Relaxed structures: Ta4Mn

In Ta4Mn, every Ta atom was replaced by V or Hf. Each began in the structure of Ta4Mn, and the atoms and the lattice relaxed within its symmetry.

Ta4Mn (I4/m), relaxed in PBEsol (our DFT code):
{"group": "I4/m", "cell": {"a": 7.2, "c": 3.126}, "sites": [["Mn", "2a", 0, 0, 0], ["Ta", "8h", 0.0911, 0.713, 0.5]]}

Ta4Mn (I4/m), relaxed in r2SCAN+rVV10 (our DFT code):
{"group": "I4/m", "cell": {"a": 7.25, "c": 3.125}, "sites": [["Mn", "2a", 0, 0, 0], ["Ta", "8h", 0.09, 0.7144, 0.5]]}

Ta4Mn (I4/m), relaxed in OFR2 (VASP):
{"group": "I4/m", "cell": {"a": 7.231, "c": 3.125}, "sites": [["Mn", "2a", 0, 0, 0], ["Ta", "8h", 0.0905, 0.7138, 0.5]]}

Ta4Mn (I4/m), relaxed in HSE06 (our DFT code):
{"group": "I4/m", "cell": {"a": 7.302, "c": 3.123}, "sites": [["Mn", "2a", 0, 0, 0], ["Ta", "8h", 0.0877, 0.7167, 0.5]]}

Ta4Mn (I4/m), relaxed in HISS (our DFT code):
{"group": "I4/m", "cell": {"a": 7.315, "c": 3.122}, "sites": [["Mn", "2a", 0, 0, 0], ["Ta", "8h", 0.0864, 0.7177, 0.5]]}

V4Mn (I4/m), relaxed in PBEsol (our DFT code):
{"group": "I4/m", "cell": {"a": 6.534, "c": 2.878}, "sites": [["Mn", "2a", 0, 0, 0], ["V", "8h", 0.0963, 0.7067, 0.5]]}

V4Mn (I4/m), relaxed in r2SCAN+rVV10 (our DFT code):
{"group": "I4/m", "cell": {"a": 6.576, "c": 2.884}, "sites": [["Mn", "2a", 0, 0, 0], ["V", "8h", 0.0948, 0.7081, 0.5]]}

V4Mn (I4/m), relaxed in OFR2 (VASP):
{"group": "I4/m", "cell": {"a": 6.566, "c": 2.882}, "sites": [["Mn", "2a", 0, 0, 0], ["V", "8h", 0.0951, 0.7077, 0.5]]}

V4Mn (I4/m), relaxed in HSE06 (our DFT code):
{"group": "I4/m", "cell": {"a": 6.582, "c": 2.859}, "sites": [["Mn", "2a", 0, 0, 0], ["V", "8h", 0.0926, 0.7102, 0.5]]}

V4Mn (I4/m), relaxed in HISS (our DFT code):
{"group": "I4/m", "cell": {"a": 6.59, "c": 2.834}, "sites": [["Mn", "2a", 0, 0, 0], ["V", "8h", 0.0909, 0.7113, 0.5]]}

Hf4Mn (I4/m), relaxed in r2SCAN (our DFT code):
{"group": "I4/m", "cell": {"a": 7.806, "c": 3.23}, "sites": [["Hf", "8h", 0.0837, 0.7332, 0.5], ["Mn", "2a", 0, 0, 0]]}

Hf4Mn (I4/m), relaxed in PBEsol (our DFT code):
{"group": "I4/m", "cell": {"a": 7.707, "c": 3.198}, "sites": [["Hf", "8h", 0.0834, 0.7314, 0.5], ["Mn", "2a", 0, 0, 0]]}

Hf4Mn (I4/m), relaxed in r2SCAN+rVV10 (our DFT code):
{"group": "I4/m", "cell": {"a": 7.771, "c": 3.219}, "sites": [["Hf", "8h", 0.0838, 0.7327, 0.5], ["Mn", "2a", 0, 0, 0]]}

Hf4Mn (I4/m), relaxed in OFR2 (VASP):
{"group": "I4/m", "cell": {"a": 7.738, "c": 3.203}, "sites": [["Hf", "8h", 0.0835, 0.7325, 0.5], ["Mn", "2a", 0, 0, 0]]}

Hf4Mn (I4/m), relaxed in HSE06 (our DFT code):
{"group": "I4/m", "cell": {"a": 7.866, "c": 3.241}, "sites": [["Hf", "8h", 0.0837, 0.7348, 0.5], ["Mn", "2a", 0, 0, 0]]}

Hf4Mn (I4/m), relaxed in HISS (our DFT code):
{"group": "I4/m", "cell": {"a": 7.869, "c": 3.257}, "sites": [["Hf", "8h", 0.084, 0.7345, 0.5], ["Mn", "2a", 0, 0, 0]]}

Hf4Mn (I4/m), held on the lattice of Ta4Mn, relaxed in r2SCAN (our DFT code):
{"group": "I4/m", "cell": {"a": 7.272, "c": 3.133}, "sites": [["Hf", "8h", 0.0843, 0.7257, 0.5], ["Mn", "2a", 0, 0, 0]]}

Hf4Mn (I4/m), held on the lattice of Ta4Mn, relaxed in PBEsol (our DFT code):
{"group": "I4/m", "cell": {"a": 7.2, "c": 3.126}, "sites": [["Hf", "8h", 0.0843, 0.724, 0.5], ["Mn", "2a", 0, 0, 0]]}

Hf4Mn (I4/m), held on the lattice of Ta4Mn, relaxed in r2SCAN+rVV10 (our DFT code):
{"group": "I4/m", "cell": {"a": 7.249, "c": 3.125}, "sites": [["Hf", "8h", 0.0843, 0.7254, 0.5], ["Mn", "2a", 0, 0, 0]]}

Hf4Mn (I4/m), held on the lattice of Ta4Mn, relaxed in OFR2 (VASP):
{"group": "I4/m", "cell": {"a": 7.231, "c": 3.125}, "sites": [["Hf", "8h", 0.0843, 0.7252, 0.5], ["Mn", "2a", 0, 0, 0]]}

Hf4Mn (I4/m), held on the lattice of Ta4Mn, relaxed in HSE06 (our DFT code):
{"group": "I4/m", "cell": {"a": 7.302, "c": 3.123}, "sites": [["Hf", "8h", 0.0839, 0.7279, 0.5], ["Mn", "2a", 0, 0, 0]]}

Hf4Mn (I4/m), held on the lattice of Ta4Mn, relaxed in HISS (our DFT code):
{"group": "I4/m", "cell": {"a": 7.315, "c": 3.121}, "sites": [["Hf", "8h", 0.084, 0.7289, 0.5], ["Mn", "2a", 0, 0, 0]]}
